Tetragonal Y3Co2Zn from first principles

The starting structure is a calculated one from the Alexandria database (agm002263308).

Structure relaxed by r2SCAN in our DFT code. Also run on that structure: PBEsol+SOC (VASP). Relaxed separately: the hybrid HSE06 (our DFT code) and PBEsol (our DFT code).

Computing times, on virtual CPUs of a shared AMD EPYC server
Method | k-points | One run
r2SCAN (our DFT code) | 11×11×4 | 1.7 min on 1 CPU
PBEsol (our DFT code) | 11×11×4 | 55 s on 1 CPU
PBEsol+SOC (VASP) | 11×11×4 | not given
r2SCAN+rVV10 (our DFT code) | 11×11×4 | 58 s on 1 CPU
HSE06 (our DFT code) | 9×9×3 | 65 s on 8 CPUs
HISS (our DFT code) | 9×9×3 | 58 s on 8 CPUs
PBEsol+DMFT (w2dynamics) | 12×12×4 | not given
One run is the wall time to compute the 6-atom cell from scratch, at fixed geometry with those k-points, plus any analysis of its bands, orbitals and charges, which differs between methods. DMFT's k-points and times are for primitive cells, which can have fewer atoms, and one run covers its bands and all the iterations of its loop.

r2SCAN tends to overstate a metal's moments. HSE06 tends to make a metal's bands too wide and its moments too large, so a GGA is often nearer to measurement. The density of states is a broadened average over interpolated bands, and can be 20% or more from the value at the Fermi level itself. Bulk Y3Co2Zn was computed with parallel spins. At its relaxed geometry under PBEsol, one antiparallel start ends within 15 meV per magnetic atom, so the true order is left open. That test may not hold for r2SCAN, which finds much larger moments.

The crystal is tetragonal (P4/mmm). Its primitive cell in POSCAR format:
Y3Co2Zn
1.0
3.4255 0 0
0 3.4255 0
0 0 10.5667
Co Zn Y
2 1 3
Direct
0.5 0.5 0.1656
0.5 0.5 0.8344
0.5 0.5 0.5
0 0 0
0 0 0.3169
0 0 0.6831

At 0 K, r2SCAN finds no imaginary vibration at the zone centre.

Property | r2SCAN | HSE06 | PBEsol | PBEsol+SOC
Formation energy (eV/atom) | −0.226 | −0.385 | −0.191 | n/a
Spin moment per atom (μB) | 0.19 | 0.22 | 0.10 | 0.12
Volume per atom (Å³) | 20.66 | 21.52 | 19.20 | n/a
Bulk modulus (GPa) | n/a | 64 | 83 | n/a
Density of states at E_F (states/eV per atom) | 0.63 | 0.48 | 0.63 | 0.67
Shear modulus (GPa) | n/a | n/a | 40 | n/a
Debye temperature from elasticity (K) | n/a | n/a | 308 | n/a
Highest phonon at Γ (cm⁻¹) | 178 | 173 | 200 | n/a

It has no band gap in r2SCAN. It has none in HSE06 or HISS either. r2SCAN-L in the program VASP has no result, as it failed a test of convergence. Dynamical mean-field theory (PBEsol+DMFT in w2dynamics; U = 7.3 eV and J = 0.88 eV on Co d) describes the paramagnet at 600 K. Such results depend on U and J. The paramagnet is a Fermi liquid. It has a mass enhancement of 1.9 and no large unscreened d moment.